Computed properties of Pb2Hg2S3Se (P3m1)

This crystal was built from Pb2Cd2S3Se (P3m1; itself made from CdS by substitution) by replacing Cd by Hg.

PBEsol: plane-wave DFT (VASP), gave the structure
HSE06@PBE: hybrid DFT (GPAW), at the PBEsol geometry
PET-OMat-S: machine-learned potential, relaxed for itself
GLLB-SC: DFT with a model potential (GPAW), at the PBEsol geometry

Computing times, on virtual CPUs of a shared server
Method | k-points | One run
PBEsol (VASP) | 7×7×2 | not given
GLLB-SC (GPAW) | 7×7×2 | 56 s on 2 CPUs
HSE06@PBE (GPAW) | 4×4×1 | 71 s on 2 CPUs
PET-OMat-S | n/a | under 1 s on 1 CPU
One run is the wall time to compute the 8-atom cell from scratch, at fixed geometry with those k-points, plus any analysis of its bands, orbitals and charges, which differs between methods.

A machine-learned potential finds that this structure, once disturbed, distorts and gains at least 48 meV per atom. Spin-orbit coupling is left out of the properties listed below, though the crystal holds Hg and Pb. The formation energy's elemental references include the S8 molecule.

The crystal is trigonal (P3m1). Its primitive cell in JSON:
{"lattice_angstrom": [[4.2665, 0.0, 0.0], [-2.1332, 3.6949, 0.0], [0.0, 0.0, 15.4745]], "species": ["S", "S", "S", "Se", "Hg", "Hg", "Pb", "Pb"], "fractional": [[0.6667, 0.3333, 0.179], [0.0, 0.0, 0.9066], [0.6667, 0.3333, 0.6926], [0.0, 0.0, 0.4645], [0.0, 0.0, 0.7368], [0.6667, 0.3333, 0.5244], [0.0, 0.0, 0.2627], [0.6667, 0.3333, 0.9874]]}

At 0 K, PET-OMat-S finds a vibration that is very soft or unstable.

Property | PBEsol | HSE06@PBE | PET-OMat-S | GLLB-SC
Band gap (eV) | 0.22 | 1.01 | n/a | 0.99
Formation energy (eV/atom) | −0.236 | n/a | −0.263 | n/a
Volume per atom (Å³) | 30.49 | n/a | 32.35 | n/a

The PBEsol gap is so narrow that the bands may be crossed or inverted.